MgZnHg2Te4 (I-42m)

MgZnHg2Te4 was built from MgCdHg2Te4 (I-42m) by replacing Cd by Zn.

The geometry is from PBEsol (VASP, 450 eV cutoff) under symmetry constraints. Single-point runs followed with MGGAC (VASP). Values from the hybrid HSE06 (VASP) and the machine-learned potential PET-MAD-S 1.6+D3(BJ) follow a separate relaxation.

Computing times, on virtual CPUs of a shared AMD EPYC server
Method | k-points | One run
PBEsol (VASP) | 5×5×5 | 2.2 min on 1 CPU
MGGAC (VASP) | 5×5×5 | 6.3 min on 2 CPUs
B3LYP (VASP) | 3×3×3 | 3.4 min on 16 CPUs
HSE06 (VASP) | 3×3×3 | 5.6 min on 16 CPUs
PET-MAD-S 1.6+D3(BJ) | n/a | under 1 s on 1 CPU
One run is the wall time to compute the 8-atom cell from scratch, at fixed geometry with those k-points, plus any analysis of its bands, orbitals and charges, which differs between methods. Semilocal runs correct the energies, forces and stresses of B3LYP (VASP) and HSE06 (VASP) for a coarse k-mesh, and a single run's time leaves them out.

Spin-orbit coupling is left out of the properties listed below, though the crystal holds Hg and Te. MGGAC is a meta-GGA whose exchange comes from a model hole and depends on the kinetic energy density alone. The HSE06 k-mesh is coarse, which can put its gap about 0.05 eV off.

data_MgZnHg2Te4
_symmetry_space_group_name_H-M 'I-42m'
_symmetry_Int_Tables_number 121
_cell_length_a 6.413
_cell_length_b 6.413
_cell_length_c 12.646
_cell_angle_alpha 90
_cell_angle_beta 90
_cell_angle_gamma 90
loop_
_atom_site_label
_atom_site_fract_x
_atom_site_fract_y
_atom_site_fract_z
Mg1 0 0 0
Zn1 0 0 0.5
Te1 0.2395 0.2395 0.3818
Hg1 0 0.5 0.25

Mg has 4 Te at 2.80 Å; Zn has 4 Te at 2.64 Å; Hg has 4 Te at 2.82 Å.

At 0 K, PBEsol finds no imaginary vibration at the zone centre.

Property | PBEsol | HSE06 | PET-MAD-S 1.6+D3(BJ) | MGGAC
Band gap (eV) | 0.35 | 1.14 | n/a | 1.69
Formation energy (eV/atom) | −0.366 | −0.541 | −0.496 | n/a
Volume per atom (Å³) | 32.50 | 33.26 | 32.57 | n/a
Bulk modulus (GPa) | 42 | n/a | 43 | n/a
Harmonic-mean electron mass (m_e) | 0.037 | 0.084 | n/a | 0.144
Harmonic-mean hole mass (m_e) | 0.09 | 0.19 | n/a | 0.29
Shear modulus (GPa) | 15 | n/a | 15 | n/a

In PBEsol the gap is direct; the valence edge is mainly Te p; the conduction edge is mainly Hg s and Te s.